Relaxed structures: YI

In YI, every I atom was replaced by Cl or Br. Each began in the structure of YI, and the atoms and the lattice relaxed within its symmetry.

YI (P-3m1), relaxed in r2SCAN+D3(BJ) (our DFT code):
{"group": "P-3m1", "cell": {"a": 3.932, "c": 10.62}, "sites": [["I", "2d", "1/3", "2/3", 0.8334], ["Y", "2d", "1/3", "2/3", 0.3665]]}

YI (P-3m1), relaxed in rVV10 (our DFT code):
{"group": "P-3m1", "cell": {"a": 3.937, "c": 10.618}, "sites": [["I", "2d", "1/3", "2/3", 0.8374], ["Y", "2d", "1/3", "2/3", 0.3665]]}

YI (P-3m1), relaxed in vdW-DF-cx (SIESTA):
{"group": "P-3m1", "cell": {"a": 3.876, "c": 10.509}, "sites": [["I", "2d", "1/3", "2/3", 0.8374], ["Y", "2d", "1/3", "2/3", 0.3668]]}

YCl (P-3m1), relaxed in r2SCAN+D3(BJ) (our DFT code):
{"group": "P-3m1", "cell": {"a": 3.678, "c": 9.457}, "sites": [["Cl", "2d", "1/3", "2/3", 0.8403], ["Y", "2d", "1/3", "2/3", 0.3467]]}

YCl (P-3m1), relaxed in rVV10 (our DFT code):
{"group": "P-3m1", "cell": {"a": 3.685, "c": 9.449}, "sites": [["Cl", "2d", "1/3", "2/3", 0.8445], ["Y", "2d", "1/3", "2/3", 0.346]]}

YBr (P-3m1), relaxed in r2SCAN+D3(BJ) (our DFT code):
{"group": "P-3m1", "cell": {"a": 3.759, "c": 9.987}, "sites": [["Br", "2d", "1/3", "2/3", 0.8379], ["Y", "2d", "1/3", "2/3", 0.3557]]}

YBr (P-3m1), relaxed in rVV10 (our DFT code):
{"group": "P-3m1", "cell": {"a": 3.767, "c": 9.992}, "sites": [["Br", "2d", "1/3", "2/3", 0.842], ["Y", "2d", "1/3", "2/3", 0.3555]]}

YBr (P-3m1), relaxed in vdW-DF-cx (SIESTA):
{"group": "P-3m1", "cell": {"a": 3.708, "c": 9.922}, "sites": [["Br", "2d", "1/3", "2/3", 0.8406], ["Y", "2d", "1/3", "2/3", 0.3563]]}

YBr (P-3m1), held on the lattice of YI, relaxed in r2SCAN+D3(BJ) (our DFT code):
{"group": "P-3m1", "cell": {"a": 3.932, "c": 10.619}, "sites": [["Br", "2d", "1/3", "2/3", 0.8114], ["Y", "2d", "1/3", "2/3", 0.3653]]}

YBr (P-3m1), held on the lattice of YI, relaxed in rVV10 (our DFT code):
{"group": "P-3m1", "cell": {"a": 3.937, "c": 10.618}, "sites": [["Br", "2d", "1/3", "2/3", 0.8167], ["Y", "2d", "1/3", "2/3", 0.3645]]}
